Relaxed structures: MgMnS2

Films of MgMnS2 with (010) faces were cut to different thicknesses. Each has the bulk's composition, and bare surfaces. Indices refer to the conventional cell of the ordered crystal (Cm). On the hexagonal axes of the simpler crystal in which Mg and Mn aren't told apart, (010) is of the type {11-20}. The in-plane lattice was held at the bulk's, and all atoms relaxed.

MgMnS2 (Cm), spin-polarized, not the ground state, relaxed in PBE (GPAW):
{"group": "Cm", "cell": {"a": 6.297, "b": 3.637, "c": 6.631, "beta": 108.19}, "sites": [["Mg", "2a", 0.1683, 0, 0.5022], ["Mn", "2a", 0.4999, 0.5, 0.9982], ["S", "2a", 0.0884, 0.5, 0.76], ["S", "2a", 0.413, 0, 0.2395]]}

The (010) surface of MgMnS2 (Cm), 3.6 Å film, spin-polarized, not the ground state, relaxed in PBE (GPAW):
8
Lattice="6.6321 0.0031 0 -1.9711 5.9809 0 0 0 14.8172" pbc="T T F"
S 4.794 0.914 6.341
S -0.213 5.31 6.34
Mn -1.025 3.111 7.071
Mg 2.784 1.617 7.409
Mg 1.798 4.608 7.408
Mn -0.039 0.12 7.746
S 0.773 2.319 8.477
S 3.808 3.905 8.477

The (010) surface of MgMnS2 (Cm), 5.5 Å film, spin-polarized, not the ground state, relaxed in PBE (GPAW):
12
Lattice="6.6321 0.0031 0 -1.9711 5.9809 0 0 0 16.6343" pbc="T T F"
S 5.009 0.942 6.265
S -0.212 5.339 6.483
Mg 2.753 1.578 6.709
Mn -0.997 3.128 6.731
Mn 6.495 0.068 8.317
S 0.883 2.337 8.317
S 3.735 3.667 8.317
Mg 1.435 4.813 8.317
Mg 2.753 1.578 9.926
Mn -0.997 3.128 9.904
S -0.212 5.339 10.151
S 5.009 0.942 10.369

The (010) surface of MgMnS2 (Cm), 7.3 Å film, spin-polarized, not the ground state, relaxed in PBE (GPAW):
16
Lattice="6.6321 0.0031 0 -1.9711 5.9809 0 0 0 18.4515" pbc="T T F"
S 4.995 1.292 5.596
S 0.073 5.278 6.274
Mg 2.908 1.684 6.747
Mn -0.952 3.168 6.766
Mn 6.439 0.046 7.043
S 3.676 3.927 8.015
S 0.869 2.013 8.164
Mg 1.304 4.497 8.241
Mg 2.29 1.506 10.211
S -0.116 5.004 10.287
S 4.661 0.937 10.437
Mn 5.454 3.036 11.408
Mn 0.034 0.178 11.685
Mg 1.923 4.675 11.705
S 1.058 2.288 12.178
S 4.01 4.283 12.856
